Monoclinic RbNiV2O7 from first principles

The starting structure is that of KCrV2O7 (P2/c), with K replaced by Rb, and Cr replaced by Ni.

Method
VASP relaxed the atoms and the lattice in PBE+U, with PBE PAW potentials (O, V_pv, Ni_pv, Rb_sv), a 520 eV cutoff, Gaussian smearing of 0.05 eV, U = 3.25 eV on V d, U = 6.2 eV on Ni d and 3×5×3 k-points along the computed cell's own vectors. r2SCAN was run once at that geometry, with no U, from the same starting spins. The spins are collinear and spin–orbit coupling is left out, so no moment has an orbital part. An atom's moment is the part within a sphere round it, so the atoms' moments needn't add up to the cell's. In a test, such moments on V to Ni lay typically 0.2 to 0.4 μB from measured ordered moments. In a test, a search of spin orders like the one below ended with antiparallel spins for three in four known antiferromagnets, and with parallel ones for seven in eight ferromagnets.

Computing times, on virtual CPUs of a shared Intel Xeon server
Method | k-points | Work | Runs | Total CPU time
PBE+U (VASP) | 3×5×3 | 1 cell of 22 atoms, relaxed | 16 | 10 h
r2SCAN (VASP) | 3×5×3 | 1 cell of 22 atoms, fixed geometry | 1 | 50 min
A total includes any relaxation, mostly from another method's geometry, and further runs for band edges, spin states, other properties or references, whose cells and meshes can differ.

The PBE+U formation energy is against the pure elements, each relaxed by the same method but with no U on V or Ni. It includes the fitted corrections of Wang et al. (2021) that the Materials Project uses: −0.687 eV for each O, −1.700 eV for each V and −2.541 eV for each Ni. In a test on known compounds, such values lay typically 0.05 eV per atom from measured enthalpies, and over 0.18 in one case of ten. It doesn't show whether the crystal is stable against other compounds.

Structure
The crystal is monoclinic (P2/c). Its 22-atom cell in fractional coordinates:
a, b, c = 8.512, 4.96, 6.939 Å; α, β, γ = 90°, 100.66°, 90°
O 0.8028 0.6665 0.0186
O 0.3439 0.8896 0.8845
O 0.107 0.8494 0.1151
O 0.6561 0.8896 0.6155
O 0.6561 0.1104 0.1155
O 0.8028 0.3335 0.5186
O 0.893 0.1506 0.8849
O 0.893 0.8494 0.3849
O 0 0.7155 0.75
O 0 0.2845 0.25
O 0.1972 0.6665 0.4814
O 0.1972 0.3335 0.9814
O 0.3439 0.1104 0.3845
O 0.107 0.1506 0.6151
V 0.8374 0.9908 0.1217
V 0.1626 0.0092 0.8783
V 0.8374 0.0092 0.6217
V 0.1626 0.9908 0.3783
Ni 0 0.5 0.5
Ni 0 0.5 0
Rb 0.5 0.6025 0.25
Rb 0.5 0.3975 0.75

Spin moments in μB, in the same order of atoms:
PBE+U: −0.11 −0.04 0.00 −0.04 −0.04 −0.11 0.00 0.00 −0.09 −0.09 −0.11 −0.11 −0.04 0.00 0.07 0.07 0.07 0.07 1.33 1.33 0.00 0.00
r2SCAN: −0.04 −0.02 0.04 −0.02 −0.02 −0.04 0.04 0.04 0.02 0.02 −0.04 −0.04 −0.02 0.04 0.04 0.04 0.04 0.04 0.94 0.94 0.00 0.00

Results
Net spin moment of the 22-atom cell: PBE+U gives 2.00 μB, r2SCAN gives 2.00 μB
Formation energy: PBE+U gives −2.036 eV/atom
Volume: PBE+U gives 13.09 Å³ per atom

In PBE+U the state given has parallel spins, and a gap at the computed k-points. Its spins started with sizes of 3 μB on V and 1 μB on Ni. The crystal was first relaxed from a start with parallel spins, and one other pattern of signs was then tried at that geometry. The first state is the one given. The other had antiparallel spins that cancel, and lay 21 meV per atom of Ni above it. An order that wasn't tried may lie lower. The same was done from high starting moments on Ni, which ended 39 meV per atom higher, with up to 2.1 μB on Ni. The relaxation kept the symmetry of the atoms and their starting spins. Any distortions of under 0.02 Å were then averaged out.